Relaxed structures: YSc2Pd4In

One point defect at a time was put into YSc2Pd4In: Sc-on-Y antisite; Y-on-In antisite. The perfect cell has 32 atoms. Its lattice was held, and the atoms relaxed.

YSc2Pd4In (R-3m), relaxed in MS-PBEl (VASP):
{"group": "R-3m", "cell": {"a": 4.725, "c": 23.222}, "sites": [["In", "3b", 0, 0, 0.5], ["Pd", "6c", 0, 0, 0.1241], ["Pd", "6c", 0, 0, 0.3781], ["Sc", "6c", 0, 0, 0.2442], ["Y", "3a", 0, 0, 0]]}

A neutral Sc-on-Y antisite in YSc2Pd4In (R-3m), 32-atom cell, relaxed in r2SCAN (our DFT code):
{"group": "R-3m", "cell": {"a": 9.43, "c": 23.13}, "sites": [["In", "3b", 0, 0, 0.5], ["In", "9d", 0, 0.5, 0.5], ["Pd", "6c", 0, 0, 0.1211], ["Pd", "6c", 0, 0, 0.3774], ["Pd", "18h", 0.0012, 0.5006, 0.8763], ["Pd", "18h", 0.0116, 0.5058, 0.6255], ["Sc", "3a", 0, 0, 0], ["Sc", "6c", 0, 0, 0.2437], ["Sc", "18h", 0.0035, 0.5018, 0.7551], ["Y", "9e", 0, 0.5, 0]]}

A neutral Sc-on-Y antisite in YSc2Pd4In (R-3m), 32-atom cell, relaxed in PBEsol (our DFT code):
{"group": "R-3m", "cell": {"a": 9.35, "c": 22.94}, "sites": [["In", "3b", 0, 0, 0.5], ["In", "9d", 0, 0.5, 0.5], ["Pd", "6c", 0, 0, 0.1211], ["Pd", "6c", 0, 0, 0.3769], ["Pd", "18h", 0.0011, 0.5005, 0.8762], ["Pd", "18h", 0.0111, 0.5055, 0.6256], ["Sc", "3a", 0, 0, 0], ["Sc", "6c", 0, 0, 0.2443], ["Sc", "18h", 0.0031, 0.5015, 0.7547], ["Y", "9e", 0, 0.5, 0]]}

A neutral Sc-on-Y antisite in YSc2Pd4In (R-3m), 32-atom cell, relaxed in MS-PBEl (VASP):
{"group": "R-3m", "cell": {"a": 9.449, "c": 23.222}, "sites": [["In", "3b", 0, 0, 0.5], ["In", "9d", 0, 0.5, 0.5], ["Pd", "6c", 0, 0, 0.1216], ["Pd", "6c", 0, 0, 0.3781], ["Pd", "18h", 0.0009, 0.5004, 0.8759], ["Pd", "18h", 0.0105, 0.5052, 0.6248], ["Sc", "3a", 0, 0, 0], ["Sc", "6c", 0, 0, 0.2438], ["Sc", "18h", 0.0032, 0.5016, 0.7549], ["Y", "9e", 0, 0.5, 0]]}

A neutral Y-on-In antisite in YSc2Pd4In (R-3m), 32-atom cell, relaxed in r2SCAN (our DFT code) (doubtful: the result may have an error that comes from the set-up or the analysis):
{"group": "R-3m", "cell": {"a": 9.43, "c": 23.13}, "sites": [["In", "9e", 0, 0.5, 0], ["Pd", "6c", 0, 0, 0.1256], ["Pd", "6c", 0, 0, 0.3757], ["Pd", "18h", 0.0011, 0.5006, 0.375], ["Pd", "18h", 0.0014, 0.5007, 0.8776], ["Sc", "6c", 0, 0, 0.2559], ["Sc", "18h", 0.0066, 0.5033, 0.2534], ["Y", "3a", 0, 0, 0], ["Y", "3b", 0, 0, 0.5], ["Y", "9d", 0, 0.5, 0.5]]}

A neutral Y-on-In antisite in YSc2Pd4In (R-3m), 32-atom cell, relaxed in PBEsol (our DFT code) (doubtful: the result may have an error that comes from the set-up or the analysis):
{"group": "R-3m", "cell": {"a": 9.35, "c": 22.94}, "sites": [["In", "9e", 0, 0.5, 0], ["Pd", "6c", 0, 0, 0.1254], ["Pd", "6c", 0, 0, 0.3757], ["Pd", "18h", 0.0009, 0.5004, 0.375], ["Pd", "18h", 0.0012, 0.5006, 0.8772], ["Sc", "6c", 0, 0, 0.2552], ["Sc", "18h", 0.0061, 0.503, 0.2531], ["Y", "3a", 0, 0, 0], ["Y", "3b", 0, 0, 0.5], ["Y", "9d", 0, 0.5, 0.5]]}

A neutral Y-on-In antisite in YSc2Pd4In (R-3m), 32-atom cell, relaxed in MS-PBEl (VASP) (doubtful: the result may have an error that comes from the set-up or the analysis):
{"group": "R-3m", "cell": {"a": 9.449, "c": 23.222}, "sites": [["In", "9d", 0, 0.5, 0.5], ["Pd", "6c", 0, 0, 0.1243], ["Pd", "6c", 0, 0, 0.3745], ["Pd", "18h", 0.0016, 0.5008, 0.3782], ["Pd", "18h", 0.0021, 0.501, 0.8746], ["Sc", "6c", 0, 0, 0.2442], ["Sc", "18h", 0.0049, 0.5025, 0.7526], ["Y", "3a", 0, 0, 0], ["Y", "3b", 0, 0, 0.5], ["Y", "9e", 0, 0.5, 0]]}
